Computed properties of Co2AlIn (P-3m1)

Co2AlIn was modelled from RhIn (Pm-3m) by making a 3 + 3 superlattice of In and Al (111) planes, then replacing Rh by Co.

Method
We optimised the atoms and lattice with plane-wave r2SCAN in VASP, keeping the symmetry. For comparison we relaxed it with PBEsol (VASP) and the machine-learned potential MACE-MPA-0.

Computing times, on virtual CPUs of a shared Intel Xeon server
Method | k-points | One run
r2SCAN (VASP) | 9×9×3 | not given
PBEsol (VASP) | 9×9×3 | not given
MACE-MPA-0 | n/a | under 1 s on 1 CPU
PBEsol+DMFT (w2dynamics) | 10×10×4 | 14 min on 8 CPUs
One run is the wall time to compute the 12-atom cell from scratch, at fixed geometry with those k-points, plus any analysis of its bands, orbitals and charges, which differs between methods. DMFT's k-points and times are for primitive cells, which can have fewer atoms, and one run covers its bands and all the iterations of its loop.

r2SCAN tends to overstate a metal's moments. The density of states is a broadened average over interpolated bands, and can be 20% or more from the value at the Fermi level itself. Bulk Co2AlIn was computed with parallel spins. At its relaxed geometry under PBEsol, the lower of two antiparallel starts ends within 15 meV per magnetic atom, so the true order is left open. That test may not hold for r2SCAN, which finds much larger moments.

Structure
The crystal is trigonal, P-3m1 (No. 164), with a = 4.196 Å, c = 10.445 Å. Its sites are Co 2c (0, 0, 0.2721), 2d (2/3, 1/3, 0.0971), 2d (1/3, 2/3, 0.4263); Al 2d (2/3, 1/3, 0.3440), 1b (0, 0, 1/2); In 2d (1/3, 2/3, 0.1773), 1a (0, 0, 0).

Stability
At 0 K, MACE-MPA-0 finds no imaginary vibration in a supercell of 48 atoms.

Properties
Property | r2SCAN | PBEsol | MACE-MPA-0
Formation energy (eV/atom) | −0.133 | −0.211 | −0.174
Spin moment per atom (μB) | 0.19 | 0.08 | n/a
Volume per atom (Å³) | 13.27 | 12.97 | 13.45
Bulk modulus (GPa) | n/a | n/a | 150
Density of states within 0.4 eV of E_F (states/eV per atom) | 0.46 | 0.61 | n/a

It has no band gap in r2SCAN, and the states at the Fermi level are mainly Co d. r2SCAN-L in the program VASP has no result, as it failed a test of convergence. Dynamical mean-field theory (PBEsol+DMFT in w2dynamics; U = 7.3 eV and J = 0.88 eV on Co d) describes the paramagnet at 600 K. Such results depend on U and J. The paramagnet is a Fermi liquid. It has a mass enhancement of 1.7 and no large unscreened d moment.